HfZr2N (R-3m)

The starting structure is a calculated one from the Alexandria database (agm001973439).

Structure relaxed by r2SCAN in our DFT code. Also run on that structure: the hybrid HSE06 (our DFT code). Relaxed separately: PBEsol (our DFT code) and the machine-learned potential PET-OMat-S.

Computing times, on virtual CPUs of a shared AMD EPYC server
Method | k-points | One run
r2SCAN (our DFT code) | 14×14×14 | 1.9 min on 1 CPU
r2SCAN (VASP) | 14×14×14 | not given
PBEsol (our DFT code) | 14×14×14 | 69 s on 1 CPU
HLE17 (VASP) | 14×14×14 | not given
r2SCAN (our DFT code, second run) | 14×14×14 | 58 s on 1 CPU
HSE06 (our DFT code) | 13×13×13 | 1.8 min on 16 CPUs
PET-OMat-S | n/a | under 1 s on 1 CPU
One run is the wall time to compute the 4-atom cell from scratch, at fixed geometry with those k-points, plus any analysis of its bands, orbitals and charges, which differs between methods.

The Fermi velocity is from interpolated bands, which at times puts it 10 to 20% too low. HSE06 tends to make a metal's bands too wide and its moments too large, so a GGA is often nearer to measurement. The density of states is a broadened average over interpolated bands, and can be 20% or more from the value at the Fermi level itself.

The crystal is trigonal, R-3m (No. 166, hexagonal axes), with a = 3.237 Å, c = 23.635 Å. Its sites are N 3b (0, 0, 1/2); Zr 6c (0, 0, 0.2222); Hf 3a (0, 0, 0).

Property | r2SCAN | HSE06 | PBEsol | PET-OMat-S
Formation energy (eV/atom) | −0.969 | n/a | −0.954 | −0.901
Volume per atom (Å³) | 17.87 | n/a | 17.34 | 18.02
Bulk modulus (GPa) | n/a | n/a | 141 | 118
Density of states at E_F (states/eV per atom) | 0.89 | 0.70 | 1.05 | n/a
Shear modulus (GPa) | n/a | n/a | 61 | 50
Debye temperature from elasticity (K) | n/a | n/a | 335 | 305
Highest phonon at Γ (cm⁻¹) | n/a | n/a | 491 | 470
Mean Fermi velocity (10⁵ m/s) | 3.1 | 3.8 | 2.9 | n/a

It has no band gap in r2SCAN, and the states at the Fermi level are mainly Zr d and Hf d. It has none in HSE06 either.

At 0 K, PBEsol finds no imaginary vibration at the zone centre.